Relaxed structures: Ag2In

The outermost plane of In on both faces of a (001) film of Ag2In was replaced by Ga, Sn or Au. The film has 15 atoms in its cell. They relaxed, at the in-plane lattice that an earlier step gave it.

A (001) film of Ag2In, about 12 Å thick ({0001} on the underlying hexagonal axes), relaxed in PBEsol:
15
Lattice="5.127 0.0002 0 -2.5131 4.4689 0 0 0 22.5848" pbc="T T F"
In 1.762 3.013 6.291
Ag 4.263 1.506 6.517
Ag -0.777 4.454 6.517
In 0.842 1.44 8.87
Ag 3.45 2.96 8.897
Ag 0.889 4.458 8.897
Ag 1.764 0.053 11.292
Ag -0.819 1.563 11.292
In 1.814 3.101 11.292
In 0.842 1.44 13.715
Ag 3.45 2.96 13.688
Ag 0.889 4.458 13.688
Ag 4.263 1.506 16.068
Ag -0.777 4.454 16.068
In 1.762 3.013 16.293

A (001) film of Ag2In, about 12 Å thick ({0001} on the underlying hexagonal axes), with Ga for the outermost In, relaxed in PBEsol:
15
Lattice="5.127 0.0002 0 -2.5131 4.4689 0 0 0 23.0035" pbc="T T F"
Ga 1.805 3.085 6.723
Ag 4.183 1.488 6.771
Ag -0.754 4.375 6.771
In 0.856 1.464 9.012
Ag 3.444 2.972 9.138
Ag 0.902 4.459 9.138
Ag 1.745 0.07 11.502
Ag -0.795 1.555 11.502
In 1.794 3.067 11.502
Ag 3.444 2.972 13.866
Ag 0.902 4.459 13.866
In 0.856 1.464 13.991
Ag 4.183 1.488 16.233
Ag -0.754 4.375 16.233
Ga 1.805 3.085 16.281

A (001) film of Ag2In, about 12 Å thick ({0001} on the underlying hexagonal axes), with Sn for the outermost In, relaxed in PBEsol:
15
Lattice="5.127 0.0002 0 -2.5131 4.4689 0 0 0 23.0035" pbc="T T F"
Sn 1.769 3.025 6.533
Ag 1.727 0.02 6.724
Ag -0.829 1.515 6.724
In 0.835 1.428 9.119
Ag 3.429 2.942 9.091
Ag 0.883 4.431 9.091
Ag 1.776 0.037 11.502
Ag -0.839 1.566 11.502
In 1.823 3.117 11.502
In 0.835 1.428 13.884
Ag 3.429 2.942 13.913
Ag 0.883 4.431 13.913
Ag 1.727 0.02 16.279
Ag -0.829 1.515 16.279
Sn 1.769 3.025 16.47

A (001) film of Ag2In, about 12 Å thick ({0001} on the underlying hexagonal axes), with Au for the outermost In, relaxed in PBEsol:
15
Lattice="5.127 0.0002 0 -2.5131 4.4689 0 0 0 23.0035" pbc="T T F"
Ag 4.238 1.451 6.733
Ag -0.813 4.405 6.733
Au 1.745 2.983 6.826
In 0.852 1.457 9.037
Ag 3.399 0.041 9.11
Ag -1.63 2.983 9.11
Ag 1.777 0.083 11.502
Ag -0.799 1.59 11.502
In 1.83 3.128 11.502
Ag 3.399 0.041 13.894
Ag -1.63 2.983 13.894
In 0.852 1.457 13.967
Au 1.745 2.983 16.178
Ag 4.238 1.451 16.271
Ag -0.813 4.405 16.271
